Cr4Ga13Si4 (F-43m)

The starting structure is that of Cr4Al13Si4 (F-43m), with Al replaced by Ga.

Method
VASP relaxed the atoms and the lattice in PBE, with PBE PAW potentials (Si, Cr_pv, Ga_d), a 520 eV cutoff, Gaussian smearing of 0.1 eV and 4×4×4 k-points along the computed cell's own vectors. The spins are collinear and spin–orbit coupling is left out, so no moment has an orbital part. An atom's moment is the part within a sphere round it, so the atoms' moments needn't add up to the cell's. In a test, a search of spin orders like the one below ended with antiparallel spins for three in four known antiferromagnets, and with parallel ones for seven in eight ferromagnets.

Computing times, on virtual CPUs of a shared Intel Xeon server
Method | k-points | Work | Runs | Total CPU time
PBE (VASP) | 4×4×4 | 1 cell of 21 atoms, relaxed | 4 | 2.1 h
A total includes any relaxation, mostly from another method's geometry, and further runs for band edges, spin states, other properties or references, whose cells and meshes can differ.

The PBE formation energy is against the pure elements, each relaxed by the same method, and has no fitted corrections. In a test on known compounds, such values lay typically 0.05 eV per atom from measured enthalpies, and over 0.18 in one case of ten. It doesn't show whether the crystal is stable against other compounds.

Structure
The crystal is cubic (F-43m). Its 21-atom cell in fractional coordinates:
a, b, c = 7.782, 7.782, 7.782 Å; α, β, γ = 60°, 60°, 60°
Si 0.1276 0.1276 0.1276
Si 0.6173 0.1276 0.1276
Si 0.1276 0.6173 0.1276
Si 0.1276 0.1276 0.6173
Cr 0.3434 0.3434 0.3434
Cr 0.9698 0.3434 0.3434
Cr 0.3434 0.9698 0.3434
Cr 0.3434 0.3434 0.9698
Ga 0 0 0
Ga 0.3091 0.6909 0.3091
Ga 0.6909 0.3091 0.3091
Ga 0.3091 0.6909 0.6909
Ga 0.6909 0.3091 0.6909
Ga 0.3091 0.3091 0.6909
Ga 0.6909 0.6909 0.3091
Ga 0.563 0.937 0.563
Ga 0.937 0.563 0.563
Ga 0.563 0.937 0.937
Ga 0.937 0.563 0.937
Ga 0.563 0.563 0.937
Ga 0.937 0.937 0.563

Spin moments in μB, in the same order of atoms:
PBE: −0.01 −0.01 −0.01 −0.01 0.46 0.46 0.46 0.46 −0.01 −0.01 −0.01 −0.01 −0.01 −0.01 −0.01 0.02 0.02 0.02 0.02 0.02 0.02

Results
Net spin moment of the 21-atom cell: PBE gives 2.03 μB
Formation energy: PBE gives −0.071 eV/atom
Volume: PBE gives 15.87 Å³ per atom

In PBE the state given has parallel spins, and no gap or one of under 0.1 eV. Its spins started with sizes of 3 μB on Cr. The crystal was first relaxed from a start with parallel spins, and two other patterns of signs were then tried at that geometry. The first state is the one given. The nearest other had no atom with a moment of 0.1 μB or more, with a net moment of 0.00 μB for this cell, and lay 12 meV per atom of Cr above it. An order that wasn't tried may lie lower. The relaxation kept the symmetry of the atoms and their starting spins. Any distortions of under 0.02 Å were then averaged out.